Relaxed structures: ScNi9Ge2

In ScNi9Ge2, one Ge atom in 8 was replaced by Si or Sn. All runs used one cell of 48 atoms, in which the atoms and the lattice relaxed.

ScNi9Ge2 (P4/mmm), relaxed in r2SCAN:
{"group": "P4/mmm", "cell": {"a": 3.599, "c": 10.618}, "sites": [["Ge", "2g", 0, 0, 0.3368], ["Ni", "1c", 0.5, 0.5, 0], ["Ni", "2e", 0, 0.5, 0.5], ["Ni", "2h", 0.5, 0.5, 0.3397], ["Ni", "4i", 0, 0.5, 0.1786], ["Sc", "1a", 0, 0, 0]]}

ScNi9Ge2 (P4/mmm), relaxed in PBEsol:
{"group": "P4/mmm", "cell": {"a": 3.585, "c": 10.598}, "sites": [["Ge", "2g", 0, 0, 0.3365], ["Ni", "1c", 0.5, 0.5, 0], ["Ni", "2e", 0, 0.5, 0.5], ["Ni", "2h", 0.5, 0.5, 0.3392], ["Ni", "4i", 0, 0.5, 0.1777], ["Sc", "1a", 0, 0, 0]]}

ScNi9Ge2 (P4/mmm), relaxed in r2SCAN+rVV10:
{"group": "P4/mmm", "cell": {"a": 3.586, "c": 10.584}, "sites": [["Ge", "2g", 0, 0, 0.3368], ["Ni", "1c", 0.5, 0.5, 0], ["Ni", "2e", 0, 0.5, 0.5], ["Ni", "2h", 0.5, 0.5, 0.3396], ["Ni", "4i", 0, 0.5, 0.1784], ["Sc", "1a", 0, 0, 0]]}

ScNi9Ge2 (P4/mmm), relaxed in HSE06:
{"group": "P4/mmm", "cell": {"a": 3.6, "c": 10.599}, "sites": [["Ge", "2g", 0, 0, 0.3377], ["Ni", "1c", 0.5, 0.5, 0], ["Ni", "2e", 0, 0.5, 0.5], ["Ni", "2h", 0.5, 0.5, 0.3395], ["Ni", "4i", 0, 0.5, 0.1794], ["Sc", "1a", 0, 0, 0]]}

Si substituting for Ge in ScNi9Ge2 (P4/mmm), 1 in 8, relaxed in r2SCAN:
{"group": "I4mm", "cell": {"a": 7.189, "c": 21.186}, "sites": [["Ge", "2a", 0, 0, 0.3317], ["Ge", "2a", 0, 0, 0.6686], ["Ge", "2a", 0, 0, 0.8315], ["Ge", "4b", 0, 0.5, 0.1683], ["Ge", "4b", 0, 0.5, 0.3311], ["Ni", "8c", 0.2475, 0.2475, 0.1698], ["Ni", "8c", 0.2496, 0.2496, 0.3298], ["Ni", "8c", 0.2499, 0.2499, 0.0003], ["Ni", "8d", 0, 0.2465, 0.0904], ["Ni", "8d", 0, 0.2466, 0.2489], ["Ni", "8d", 0, 0.2503, 0.5897], ["Ni", "8d", 0, 0.2504, 0.9107], ["Ni", "8d", 0, 0.2504, 0.4108], ["Ni", "8d", 0, 0.2507, 0.7496], ["Sc", "2a", 0, 0, 0.5002], ["Sc", "2a", 0, 0, 0], ["Sc", "4b", 0, 0.5, 0.0006], ["Si", "2a", 0, 0, 0.1683]]}

Si substituting for Ge in ScNi9Ge2 (P4/mmm), 1 in 8, relaxed in PBEsol:
{"group": "I4mm", "cell": {"a": 7.162, "c": 21.156}, "sites": [["Ge", "2a", 0, 0, 0.3319], ["Ge", "2a", 0, 0, 0.6684], ["Ge", "2a", 0, 0, 0.8316], ["Ge", "4b", 0, 0.5, 0.1682], ["Ge", "4b", 0, 0.5, 0.3313], ["Ni", "8c", 0.2476, 0.2476, 0.1695], ["Ni", "8c", 0.2496, 0.2496, 0.3301], ["Ni", "8c", 0.2499, 0.2499, 0.0003], ["Ni", "8d", 0, 0.2468, 0.0898], ["Ni", "8d", 0, 0.2468, 0.249], ["Ni", "8d", 0, 0.2503, 0.5892], ["Ni", "8d", 0, 0.2503, 0.9111], ["Ni", "8d", 0, 0.2504, 0.4113], ["Ni", "8d", 0, 0.2507, 0.7496], ["Sc", "2a", 0, 0, 0.5002], ["Sc", "2a", 0, 0, 0], ["Sc", "4b", 0, 0.5, 0.0005], ["Si", "2a", 0, 0, 0.1681]]}

Si substituting for Ge in ScNi9Ge2 (P4/mmm), 1 in 8, relaxed in r2SCAN+rVV10:
{"group": "I4mm", "cell": {"a": 7.164, "c": 21.121}, "sites": [["Ge", "2a", 0, 0, 0.3318], ["Ge", "2a", 0, 0, 0.6685], ["Ge", "2a", 0, 0, 0.8315], ["Ge", "4b", 0, 0.5, 0.1683], ["Ge", "4b", 0, 0.5, 0.3311], ["Ni", "8c", 0.2476, 0.2476, 0.1698], ["Ni", "8c", 0.2496, 0.2496, 0.3299], ["Ni", "8c", 0.2499, 0.2499, 0.0003], ["Ni", "8d", 0, 0.2467, 0.0902], ["Ni", "8d", 0, 0.2467, 0.2489], ["Ni", "8d", 0, 0.2503, 0.5896], ["Ni", "8d", 0, 0.2504, 0.9108], ["Ni", "8d", 0, 0.2504, 0.4109], ["Ni", "8d", 0, 0.2507, 0.7496], ["Sc", "2a", 0, 0, 0.5002], ["Sc", "2a", 0, 0, 0], ["Sc", "4b", 0, 0.5, 0.0006], ["Si", "2a", 0, 0, 0.1682]]}

Si substituting for Ge in ScNi9Ge2 (P4/mmm), 1 in 8, relaxed in HSE06:
{"group": "I4mm", "cell": {"a": 7.192, "c": 21.15}, "sites": [["Ge", "2a", 0, 0, 0.3312], ["Ge", "2a", 0, 0, 0.669], ["Ge", "2a", 0, 0, 0.831], ["Ge", "4b", 0, 0.5, 0.1687], ["Ge", "4b", 0, 0.5, 0.3307], ["Ni", "8c", 0.248, 0.248, 0.1697], ["Ni", "8c", 0.2494, 0.2494, 0.3299], ["Ni", "8c", 0.2498, 0.2498, 0.0003], ["Ni", "8d", 0, 0.2465, 0.0908], ["Ni", "8d", 0, 0.2465, 0.2488], ["Ni", "8d", 0, 0.2503, 0.9102], ["Ni", "8d", 0, 0.2503, 0.4104], ["Ni", "8d", 0, 0.2503, 0.5901], ["Ni", "8d", 0, 0.2508, 0.7497], ["Sc", "2a", 0, 0, 0], ["Sc", "2a", 0, 0, 0.5002], ["Sc", "4b", 0, 0.5, 0.0006], ["Si", "2a", 0, 0, 0.1686]]}

Sn substituting for Ge in ScNi9Ge2 (P4/mmm), 1 in 8, relaxed in r2SCAN:
{"group": "I4mm", "cell": {"a": 7.225, "c": 21.316}, "sites": [["Ge", "2a", 0, 0, 0.3309], ["Ge", "2a", 0, 0, 0.6681], ["Ge", "2a", 0, 0, 0.8318], ["Ge", "4b", 0, 0.5, 0.1688], ["Ge", "4b", 0, 0.5, 0.3332], ["Ni", "8c", 0.2452, 0.2452, 0.67], ["Ni", "8c", 0.2485, 0.2485, 0.8309], ["Ni", "8c", 0.2496, 0.2496, 0.4991], ["Ni", "8d", 0, 0.2484, 0.911], ["Ni", "8d", 0, 0.2484, 0.7509], ["Ni", "8d", 0, 0.2489, 0.4101], ["Ni", "8d", 0, 0.249, 0.5882], ["Ni", "8d", 0, 0.257, 0.2525], ["Ni", "8d", 0, 0.2585, 0.0872], ["Sc", "2a", 0, 0, 0.0012], ["Sc", "2a", 0, 0, 0.4995], ["Sc", "4b", 0, 0.5, 0.4982], ["Sn", "2a", 0, 0, 0.1685]]}

Sn substituting for Ge in ScNi9Ge2 (P4/mmm), 1 in 8, relaxed in PBEsol:
{"group": "I4mm", "cell": {"a": 7.196, "c": 21.281}, "sites": [["Ge", "2a", 0, 0, 0.3311], ["Ge", "2a", 0, 0, 0.668], ["Ge", "2a", 0, 0, 0.832], ["Ge", "4b", 0, 0.5, 0.1685], ["Ge", "4b", 0, 0.5, 0.3333], ["Ni", "8c", 0.2452, 0.2452, 0.6697], ["Ni", "8c", 0.2486, 0.2486, 0.8312], ["Ni", "8c", 0.2496, 0.2496, 0.4992], ["Ni", "8d", 0, 0.2484, 0.7509], ["Ni", "8d", 0, 0.2486, 0.9114], ["Ni", "8d", 0, 0.2489, 0.5878], ["Ni", "8d", 0, 0.249, 0.4106], ["Ni", "8d", 0, 0.2569, 0.2523], ["Ni", "8d", 0, 0.258, 0.0868], ["Sc", "2a", 0, 0, 0.0011], ["Sc", "2a", 0, 0, 0.4995], ["Sc", "4b", 0, 0.5, 0.4983], ["Sn", "2a", 0, 0, 0.1684]]}

Sn substituting for Ge in ScNi9Ge2 (P4/mmm), 1 in 8, relaxed in r2SCAN+rVV10:
{"group": "I4mm", "cell": {"a": 7.2, "c": 21.247}, "sites": [["Ge", "2a", 0, 0, 0.3309], ["Ge", "2a", 0, 0, 0.6681], ["Ge", "2a", 0, 0, 0.8319], ["Ge", "4b", 0, 0.5, 0.1687], ["Ge", "4b", 0, 0.5, 0.3332], ["Ni", "8c", 0.2452, 0.2452, 0.6699], ["Ni", "8c", 0.2485, 0.2485, 0.831], ["Ni", "8c", 0.2496, 0.2496, 0.4992], ["Ni", "8d", 0, 0.2485, 0.7509], ["Ni", "8d", 0, 0.2485, 0.9111], ["Ni", "8d", 0, 0.2489, 0.4103], ["Ni", "8d", 0, 0.249, 0.5881], ["Ni", "8d", 0, 0.2569, 0.2524], ["Ni", "8d", 0, 0.2583, 0.0871], ["Sc", "2a", 0, 0, 0.0012], ["Sc", "2a", 0, 0, 0.4995], ["Sc", "4b", 0, 0.5, 0.4982], ["Sn", "2a", 0, 0, 0.1685]]}

Sn substituting for Ge in ScNi9Ge2 (P4/mmm), 1 in 8, relaxed in HSE06:
{"group": "I4mm", "cell": {"a": 7.225, "c": 21.294}, "sites": [["Ge", "2a", 0, 0, 0.3306], ["Ge", "2a", 0, 0, 0.6687], ["Ge", "2a", 0, 0, 0.8314], ["Ge", "4b", 0, 0.5, 0.1692], ["Ge", "4b", 0, 0.5, 0.3329], ["Ni", "8c", 0.2454, 0.2454, 0.6698], ["Ni", "8c", 0.2483, 0.2483, 0.831], ["Ni", "8c", 0.2496, 0.2496, 0.4991], ["Ni", "8d", 0, 0.2484, 0.7508], ["Ni", "8d", 0, 0.2487, 0.9106], ["Ni", "8d", 0, 0.2488, 0.5886], ["Ni", "8d", 0, 0.249, 0.4097], ["Ni", "8d", 0, 0.2572, 0.2525], ["Ni", "8d", 0, 0.2581, 0.0877], ["Sc", "2a", 0, 0, 0.001], ["Sc", "2a", 0, 0, 0.4995], ["Sc", "4b", 0, 0.5, 0.4983], ["Sn", "2a", 0, 0, 0.169]]}
